Orthorhombic La4FeCoO8 from first principles

The starting structure is that of LiLa4CuO8 (Cmmm), with Li replaced by Co, and Cu replaced by Fe.

Method
VASP relaxed the atoms and the lattice in PBE+U, with PBE PAW potentials (O, Fe_pv, Co, La), a 520 eV cutoff, Gaussian smearing of 0.05 eV, U = 5.3 eV on Fe d, U = 3.32 eV on Co d and 5×5×4 k-points along the computed cell's own vectors. r2SCAN was run once at that geometry, with no U, from the same starting spins. The spins are collinear and spin–orbit coupling is left out, so no moment has an orbital part. An atom's moment is the part within a sphere round it, so the atoms' moments needn't add up to the cell's. In a test, such moments on V to Ni lay typically 0.2 to 0.4 μB from measured ordered moments. In a test, a search of spin orders like the one below ended with antiparallel spins for three in four known antiferromagnets, and with parallel ones for seven in eight ferromagnets.

Computing times, on virtual CPUs of a shared server
Method | k-points | Work | Runs | Total CPU time
PBE+U (VASP) | 5×5×4 | 1 cell of 14 atoms, relaxed | 11 | 11 h
r2SCAN (VASP) | 5×5×4 | 1 cell of 14 atoms, fixed geometry | 1 | 72 min
A total includes any relaxation, mostly from another method's geometry, and further runs for band edges, spin states, other properties or references, whose cells and meshes can differ.

A machine-learned potential finds that the relaxed structure, once disturbed, distorts and gains about 22 meV per atom or more. In a metal, r2SCAN tends to overstate moments. The PBE+U formation energy is against the pure elements, each relaxed by the same method but with no U on Fe or Co. It includes the fitted corrections of Wang et al. (2021) that the Materials Project uses: −0.687 eV for each O, −2.256 eV for each Fe and −1.638 eV for each Co. In a test on known compounds, such values lay typically 0.05 eV per atom from measured enthalpies, and over 0.18 in one case of ten. It doesn't show whether the crystal is stable against other compounds.

Results
Property | Method and value
Net spin moment of the 14-atom cell | PBE+U gives 2.96 μB, r2SCAN gives 1.93 μB
Formation energy | PBE+U gives −3.012 eV/atom
Volume | PBE+U gives 13.93 Å³ per atom

In PBE+U the state given has antiparallel spins that don't cancel, and no gap or one of under 0.1 eV. Its spins started with sizes of 5 μB on Fe and 4 μB on Co. The crystal was first relaxed from a start with parallel spins, and two other patterns of signs were then tried at that geometry. The lower lay 25 meV per atom of Co or Fe below the first state, so it was relaxed in its turn and is the one given. The first had parallel spins, with a net moment of 6.93 μB for this cell. An order that wasn't tried may lie lower. The relaxation kept the symmetry of the atoms and their starting spins. Any distortions of under 0.02 Å were then averaged out. r2SCAN reached another spin state than PBE+U did.

Structure
The crystal is orthorhombic (Cmmm). Its 14-atom cell in JSON:
{"lattice_angstrom": [[2.7741, -6.3015, 0.0], [2.7741, 6.3015, 0.0], [0.0, 0.0, 5.5787]], "species": ["O", "O", "O", "O", "O", "O", "O", "O", "Fe", "Co", "La", "La", "La", "La"], "fractional": [[0.2472, 0.2472, 0.2424], [0.1764, 0.8236, 0.0], [0.8236, 0.1764, 0.0], [0.316, 0.684, 0.5], [0.684, 0.316, 0.5], [0.7528, 0.7528, 0.7576], [0.7528, 0.7528, 0.2424], [0.2472, 0.2472, 0.7576], [0.0, 0.0, 0.0], [0.5, 0.5, 0.5], [0.8629, 0.1371, 0.5], [0.1371, 0.8629, 0.5], [0.3631, 0.6369, 0.0], [0.6369, 0.3631, 0.0]]}

Spin moments in μB, in the same order of atoms:
PBE+U: 0.09 0.06 0.06 −0.02 −0.02 0.09 0.09 0.09 4.13 −1.81 0.00 0.00 0.02 0.02
r2SCAN: 0.05 0.06 0.06 −0.03 −0.03 0.05 0.05 0.05 3.75 −2.19 0.00 0.00 0.01 0.01